Relaxed structures: BaLi2GeS4

Films of BaLi2GeS4 with (100) faces were cut to different thicknesses. Each has the bulk's composition, and bare surfaces. The in-plane lattice was held at the bulk's, and all atoms relaxed.

BaLi2GeS4 (I-42m), relaxed in r2SCAN:
{"group": "I-42m", "cell": {"a": 6.666, "c": 8.142}, "sites": [["Ba", "2a", 0, 0, 0], ["Ge", "2b", 0, 0, 0.5], ["Li", "4d", 0, 0.5, 0.25], ["S", "8i", 0.1916, 0.1916, 0.3415]]}

BaLi2GeS4 (I-42m), relaxed in PBE:
{"group": "I-42m", "cell": {"a": 6.676, "c": 8.219}, "sites": [["Ba", "2a", 0, 0, 0], ["Ge", "2b", 0, 0, 0.5], ["Li", "4d", 0, 0.5, 0.25], ["S", "8i", 0.1926, 0.1926, 0.3403]]}

The (100) surface of BaLi2GeS4 (I-42m), 6.7 Å film, relaxed in r2SCAN:
16
Lattice="6.6662 0 0 0 8.1424 0 0 0 18.9104" pbc="T T F"
S 4.502 1.447 6.434
S 2.164 6.695 6.434
Ge 3.333 0 7.587
Ba 3.333 4.071 7.617
Li 6.146 1.521 8.146
Li 0.521 6.622 8.146
S 1.854 1.161 8.899
S 4.812 6.982 8.899
S 5.187 2.911 10.012
S 1.479 5.232 10.012
Li 2.812 2.551 10.765
Li 3.854 5.592 10.765
Ba 0 0 11.294
Ge 0 4.071 11.324
S 1.169 2.624 12.476
S 5.497 5.518 12.476

The (100) surface of BaLi2GeS4 (I-42m), 6.7 Å film, relaxed in PBE:
16
Lattice="6.6764 0 0 0 8.2195 0 0 0 18.9104" pbc="T T F"
S 4.502 1.485 6.423
S 2.175 6.734 6.423
Ge 3.338 0 7.576
Ba 3.338 4.11 7.623
Li 6.136 1.532 8.149
Li 0.54 6.687 8.149
S 1.835 1.166 8.9
S 4.842 7.054 8.9
S 5.173 2.944 10.01
S 1.503 5.276 10.01
Li 2.798 2.578 10.761
Li 3.879 5.642 10.761
Ba 0 0 11.288
Ge 0 4.11 11.334
S 1.163 2.625 12.488
S 5.513 5.595 12.488

The (100) surface of BaLi2GeS4 (I-42m), 10.0 Å film, relaxed in r2SCAN:
24
Lattice="6.6662 0 0 0 8.1424 0 0 0 22.2485" pbc="T T F"
S 4.536 1.427 6.445
S 2.131 6.715 6.445
Ge 3.333 0 7.596
Ba 3.333 4.071 7.739
Li 6.345 1.591 7.973
Li 0.321 6.552 7.973
S 1.96 1.234 8.933
S 4.706 6.908 8.933
S 5.345 2.793 9.871
S 1.321 5.349 9.871
Ba 0 0 11.124
Li 3.333 2.013 11.124
Ge 0 4.071 11.124
Li 3.333 6.129 11.124
S 1.321 2.793 12.378
S 5.345 5.349 12.378
S 4.706 1.234 13.315
S 1.96 6.908 13.315
Li 0.321 1.591 14.276
Li 6.345 6.552 14.276
Ba 3.333 4.071 14.51
Ge 3.333 0 14.652
S 2.131 1.427 15.804
S 4.536 6.715 15.804

The (100) surface of BaLi2GeS4 (I-42m), 10.0 Å film, relaxed in PBE:
24
Lattice="6.6764 0 0 0 8.2195 0 0 0 22.2485" pbc="T T F"
S 4.536 1.468 6.426
S 2.14 6.752 6.426
Ge 3.338 0 7.577
Ba 3.338 4.11 7.745
Li 6.338 1.595 7.97
Li 0.339 6.625 7.97
S 1.945 1.245 8.924
S 4.732 6.975 8.924
S 5.342 2.811 9.864
S 1.334 5.409 9.864
Ba 0 0 11.124
Li 3.338 2.03 11.124
Ge 0 4.11 11.124
Li 3.338 6.189 11.124
S 1.334 2.811 12.384
S 5.342 5.409 12.384
S 4.732 1.245 13.324
S 1.945 6.975 13.324
Li 0.339 1.595 14.278
Li 6.338 6.625 14.278
Ba 3.338 4.11 14.503
Ge 3.338 0 14.672
S 2.14 1.468 15.822
S 4.536 6.752 15.822

The (100) surface of BaLi2GeS4 (I-42m), 13.4 Å film, relaxed in r2SCAN:
32
Lattice="6.6662 0 0 0 8.1424 0 0 0 25.5867" pbc="T T F"
S 4.529 1.427 6.458
S 2.138 6.715 6.458
Ge 3.333 0 7.613
Ba 3.333 4.071 7.723
Li 6.309 1.571 8.022
Li 0.357 6.572 8.022
S 1.937 1.217 8.948
S 4.729 6.926 8.948
S 5.315 2.825 9.881
S 1.352 5.318 9.881
Li 3.239 2.019 11.054
Ge 0 4.071 11.133
Li 3.428 6.123 11.054
Ba 0 0 11.213
S 1.233 2.75 12.418
S 5.433 5.393 12.418
S 4.566 1.322 13.169
S 2.1 6.821 13.169
Ba 3.333 4.071 14.374
Ge 3.333 0 14.454
Li 6.572 2.052 14.533
Li 0.095 6.09 14.533
S 1.981 1.246 15.705
S 4.685 6.896 15.705
S 5.271 2.854 16.638
S 1.396 5.288 16.638
Li 2.976 2.5 17.565
Li 3.69 5.642 17.565
Ba 0 0 17.864
Ge 0 4.071 17.973
S 1.195 2.644 19.128
S 5.471 5.498 19.128

The (100) surface of BaLi2GeS4 (I-42m), 13.4 Å film, relaxed in PBE:
32
Lattice="6.6764 0 0 0 8.2195 0 0 0 25.5867" pbc="T T F"
S 4.529 1.466 6.441
S 2.148 6.753 6.441
Ge 3.338 0 7.597
Ba 3.338 4.11 7.726
Li 6.3 1.574 8.022
Li 0.376 6.645 8.022
S 1.92 1.225 8.943
S 4.756 6.994 8.943
S 5.308 2.847 9.872
S 1.368 5.372 9.872
Li 3.234 2.036 11.047
Li 3.442 6.184 11.047
Ge 0 4.11 11.131
Ba 0 0 11.219
S 1.236 2.762 12.425
S 5.44 5.457 12.425
S 4.575 1.347 13.161
S 2.102 6.872 13.161
Ba 3.338 4.11 14.367
Ge 3.338 0 14.456
Li 6.573 2.074 14.54
Li 0.104 6.145 14.54
S 1.97 1.263 15.715
S 4.706 6.957 15.715
S 5.258 2.884 16.644
S 1.418 5.335 16.644
Li 2.962 2.536 17.564
Li 3.714 5.684 17.564
Ba 0 0 17.861
Ge 0 4.11 17.99
S 1.19 2.644 19.146
S 5.486 5.576 19.146

The (100) surface of BaLi2GeS4 (I-42m), 16.7 Å film, relaxed in r2SCAN:
40
Lattice="6.6662 0 0 0 8.1424 0 0 0 28.9249" pbc="T T F"
S 4.532 1.427 6.458
S 2.135 6.716 6.458
Ge 3.333 0 7.612
Ba 3.333 4.071 7.73
Li 6.322 1.578 8.011
Li 0.345 6.564 8.011
S 1.944 1.224 8.946
S 4.722 6.919 8.946
S 5.326 2.817 9.881
S 1.341 5.325 9.881
Li 3.261 2.021 11.068
Ge 0 4.071 11.136
Li 3.405 6.122 11.068
Ba 0 0 11.193
S 1.264 2.764 12.412
S 5.403 5.378 12.412
S 4.593 1.299 13.179
S 2.073 6.844 13.179
Ge 3.333 0 14.462
Li 0 2.037 14.462
Ba 3.333 4.071 14.462
Li 0 6.105 14.462
S 2.073 1.299 15.746
S 4.593 6.844 15.746
S 5.403 2.764 16.513
S 1.264 5.378 16.513
Ba 0 0 17.732
Ge 0 4.071 17.789
Li 3.405 2.021 17.857
Li 3.261 6.122 17.857
S 1.341 2.817 19.044
S 5.326 5.325 19.044
S 4.722 1.224 19.979
S 1.944 6.919 19.979
Li 0.345 1.578 20.914
Li 6.322 6.564 20.914
Ba 3.333 4.071 21.195
Ge 3.333 0 21.312
S 2.135 1.427 22.466
S 4.532 6.716 22.466

The (100) surface of BaLi2GeS4 (I-42m), 16.7 Å film, relaxed in PBE:
40
Lattice="6.6764 0 0 0 8.2195 0 0 0 28.9249" pbc="T T F"
S 4.532 1.466 6.439
S 2.144 6.754 6.439
Ge 3.338 0 7.592
Ba 3.338 4.11 7.731
Li 6.314 1.583 8.007
Li 0.362 6.637 8.007
S 1.928 1.234 8.937
S 4.748 6.986 8.937
S 5.321 2.838 9.869
S 1.355 5.381 9.869
Li 3.261 2.037 11.06
Ge 0 4.11 11.133
Li 3.416 6.182 11.06
Ba 0 0 11.193
S 1.272 2.779 12.416
S 5.405 5.44 12.416
S 4.604 1.322 13.169
S 2.072 6.898 13.169
Ge 3.338 0 14.462
Li 0 2.056 14.462
Ba 3.338 4.11 14.462
Li 0 6.163 14.462
S 2.072 1.322 15.756
S 4.604 6.898 15.756
S 5.405 2.779 16.509
S 1.272 5.44 16.509
Ba 0 0 17.732
Ge 0 4.11 17.792
Li 3.416 2.037 17.864
Li 3.261 6.182 17.864
S 1.355 2.838 19.055
S 5.321 5.381 19.055
S 4.748 1.234 19.988
S 1.928 6.986 19.988
Li 0.362 1.583 20.918
Li 6.314 6.637 20.918
Ba 3.338 4.11 21.194
Ge 3.338 0 21.333
S 2.144 1.466 22.486
S 4.532 6.754 22.486
